Relaxed structures: SnSi2N4

One point defect at a time was put into SnSi2N4: Sn vacancy; Li interstitial. The perfect cell has 28 atoms. Its lattice was held, and the atoms relaxed.

SnSi2N4 (Cc), relaxed in r2SCAN (VASP):
{"group": "Cc", "cell": {"a": 6.66, "b": 9.798, "c": 5.827, "beta": 123.91}, "sites": [["N", "4a", 0.0061, 0.4628, 0.4695], ["N", "4a", 0.0237, 0.0064, 0.0847], ["N", "4a", 0.1839, 0.2223, 0.942], ["N", "4a", 0.2838, 0.22, 0.5053], ["Si", "4a", 0.0674, 0.183, 0.1377], ["Si", "4a", 0.2476, 0.1181, 0.7434], ["Sn", "4a", 0.1875, 0.4224, 0.8673]]}

SnSi2N4 (Cc), relaxed in SOGGA11 (VASP):
{"group": "Cc", "cell": {"a": 6.593, "b": 9.775, "c": 5.777, "beta": 123.56}, "sites": [["N", "4a", 0.0033, 0.4686, 0.4664], ["N", "4a", 0.0221, 0.007, 0.084], ["N", "4a", 0.1911, 0.2204, 0.9492], ["N", "4a", 0.2814, 0.2221, 0.5067], ["Si", "4a", 0.0666, 0.1829, 0.1399], ["Si", "4a", 0.2478, 0.1165, 0.7428], ["Sn", "4a", 0.1878, 0.4191, 0.861]]}

A neutral Sn vacancy in SnSi2N4 (Cc), 28-atom cell, spin-polarized, relaxed in r2SCAN (VASP):
27
Lattice="-6.6602 0 0.0551 0.0392 4.8989 -4.8368 0.0392 -4.8989 -4.8368" pbc="T T T"
Si -1.568 0.568 -8.994
Sn -4.807 1.757 -7.745
N -4.678 -0.248 -7.492
N -0.14 -2.053 -7.415
N -1.849 0.284 -7.21
N -3.24 -2.421 -6.885
N -6.446 2.498 -6.75
Si -3.286 -0.681 -6.564
Si -0.789 1.264 -6.101
Sn 0.004 -1.755 -5.464
N -2.972 -4.54 -5.131
N -6.353 0.235 -5.113
N -1.88 2.186 -5.145
N -5.113 -2.888 -4.894
N -3.463 -0.301 -4.764
N -0.177 4.537 -4.811
N -4.828 2.347 -4.368
N -1.528 -2.558 -4.341
Si -4.963 0.63 -4.132
Si -2.441 -1.263 -3.568
Si -5.768 3.605 -3.61
Sn -1.736 1.752 -3.19
N -1.318 -0.204 -2.77
N -5.177 0.237 -2.359
N -3.443 -1.858 -2.316
Si -6.645 -0.664 -1.701
Si -4.184 1.217 -1.205

A neutral Sn vacancy in SnSi2N4 (Cc), 28-atom cell, spin-polarized, relaxed in PBEsol (VASP):
27
Lattice="-6.6515 0 0.0588 0.0418 4.9068 -4.8427 0.0418 -4.9068 -4.8427" pbc="T T T"
Si -1.575 0.559 -9.015
Sn -4.774 1.771 -7.738
N -4.672 -0.24 -7.481
N -0.139 -2.055 -7.439
N -1.831 0.262 -7.227
N -3.221 -2.429 -6.877
N -6.445 2.509 -6.788
Si -3.272 -0.681 -6.559
Si -0.795 1.27 -6.121
Sn 0.004 -1.756 -5.479
N -1.905 2.198 -5.193
N -2.987 -4.595 -5.119
N -6.356 0.237 -5.117
N -5.104 -2.899 -4.891
N -3.46 -0.312 -4.762
N -0.163 4.552 -4.824
N -4.8 2.349 -4.353
N -1.512 -2.559 -4.328
Si -4.956 0.65 -4.136
Si -5.732 3.607 -3.627
Si -2.444 -1.266 -3.544
Sn -1.752 1.774 -3.242
N -1.325 -0.177 -2.771
N -5.172 0.24 -2.362
N -3.419 -1.861 -2.266
Si -6.635 -0.654 -1.706
Si -4.16 1.193 -1.192

A neutral Sn vacancy in SnSi2N4 (Cc), 28-atom cell, spin-polarized, relaxed in SOGGA11 (VASP):
27
Lattice="-6.5924 0 0.071 0.0505 4.8876 -4.8151 0.0505 -4.8876 -4.8151" pbc="T T T"
Si -1.512 0.583 -8.946
Sn -4.782 1.698 -7.789
N -0.174 -2.086 -7.428
N -4.665 -0.277 -7.388
N -1.797 0.275 -7.16
N -3.186 -2.406 -6.849
N -6.337 2.514 -6.744
Si -3.243 -0.675 -6.489
Si -0.782 1.329 -6.077
Sn -0.018 -1.672 -5.505
N -1.777 2.337 -5.134
N -2.978 -4.494 -5.026
N -6.319 0.293 -5.033
N -5.066 -2.797 -4.917
N -0.108 4.586 -4.782
N -3.421 -0.312 -4.701
N -1.474 -2.546 -4.345
N -4.712 2.335 -4.271
Si -4.907 0.638 -4.063
Si -5.711 3.566 -3.583
Si -2.411 -1.304 -3.537
Sn -1.78 1.7 -3.251
N -1.356 -0.215 -2.699
N -3.241 -2.183 -2.33
N -5.094 0.206 -2.319
Si -6.569 -0.651 -1.664
Si -4.141 1.239 -1.191

A neutral Li interstitial in SnSi2N4 (Cc), 28-atom cell, relaxed in r2SCAN (VASP):
29
Lattice="-6.6602 0 0.0551 0.0392 4.8989 -4.8368 0.0392 -4.8989 -4.8368" pbc="T T T"
Si -1.551 0.62 -8.95
Si -5.74 -1.201 -8.392
N -4.701 -0.238 -7.309
N -1.695 0.224 -7.227
N -3.106 -2.47 -6.829
N -6.416 2.489 -6.691
Si -3.052 -0.756 -6.537
Si -0.815 1.313 -6.027
Si -4.099 -3.571 -5.936
Sn -0.117 -1.65 -5.596
Sn -3.379 3.29 -5.547
Li -4.685 0.511 -5.448
N -3.09 -4.609 -4.966
N -5.097 -2.631 -4.992
N -1.806 2.243 -5.049
N -3.033 -0.39 -4.865
N -6.514 0.403 -4.8
N -0.137 4.626 -4.72
N -1.365 -2.622 -4.277
N -4.787 2.489 -4.309
Si -2.379 -1.395 -3.642
Si -5.713 1.229 -3.509
Sn -1.892 1.492 -3.241
Sn -5.058 -3.168 -3.115
N -0.058 2.453 -2.812
N -3.464 -2.144 -2.589
N -1.429 -0.347 -2.536
N -5.212 0.271 -2.144
Si 0 -0.705 -1.622

A neutral Li interstitial in SnSi2N4 (Cc), 28-atom cell, relaxed in PBEsol (VASP):
29
Lattice="-6.6515 0 0.0588 0.0418 4.9068 -4.8427 0.0418 -4.9068 -4.8427" pbc="T T T"
Si -1.542 0.617 -8.96
Si -5.727 -1.206 -8.392
N -4.689 -0.24 -7.308
N -1.68 0.217 -7.234
N -3.09 -2.473 -6.835
N -6.398 2.489 -6.699
Si -3.043 -0.754 -6.544
Si -0.815 1.314 -6.036
Si -4.091 -3.574 -5.942
Sn -0.126 -1.649 -5.616
Sn -3.383 3.297 -5.56
Li -4.688 0.519 -5.457
N -1.782 2.285 -5.054
N -3.095 -4.62 -4.958
N -5.074 -2.598 -5
N -3.014 -0.363 -4.863
N -6.515 0.392 -4.799
N -0.122 4.645 -4.722
N -1.355 -2.626 -4.286
N -4.778 2.485 -4.31
Si -2.374 -1.399 -3.643
Si -5.708 1.22 -3.505
Sn -1.905 1.484 -3.265
Sn -5.059 -3.183 -3.132
N -0.064 2.449 -2.809
N -3.451 -2.178 -2.591
N -1.435 -0.347 -2.528
N -5.196 0.259 -2.137
Si 0.004 -0.709 -1.618

A neutral Li interstitial in SnSi2N4 (Cc), 28-atom cell, relaxed in SOGGA11 (VASP):
29
Lattice="-6.5924 0 0.071 0.0505 4.8876 -4.8151 0.0505 -4.8876 -4.8151" pbc="T T T"
Si -1.516 0.61 -8.88
Si -5.644 -1.239 -8.321
N -4.638 -0.268 -7.231
N -1.655 0.218 -7.168
N -3.008 -2.462 -6.772
N -6.284 2.472 -6.633
Si -3.015 -0.749 -6.47
Si -0.791 1.328 -6
Si -4.042 -3.536 -5.904
Sn -0.145 -1.633 -5.638
Sn -3.366 3.323 -5.576
Li -4.626 0.695 -5.461
N -5.014 -2.527 -5
N -1.744 2.334 -5.049
N -3.087 -4.581 -4.883
N -2.972 -0.331 -4.782
N -6.456 0.377 -4.762
N -0.084 4.638 -4.666
N -4.69 2.438 -4.257
N -1.292 -2.624 -4.247
Si -2.334 -1.428 -3.597
Si -5.654 1.187 -3.467
Sn -1.953 1.425 -3.317
Sn -5.048 -3.22 -3.169
N -0.076 2.407 -2.816
N -3.424 -2.241 -2.599
N -1.439 -0.365 -2.47
N -5.132 0.236 -2.099
Si 0.008 -0.719 -1.581
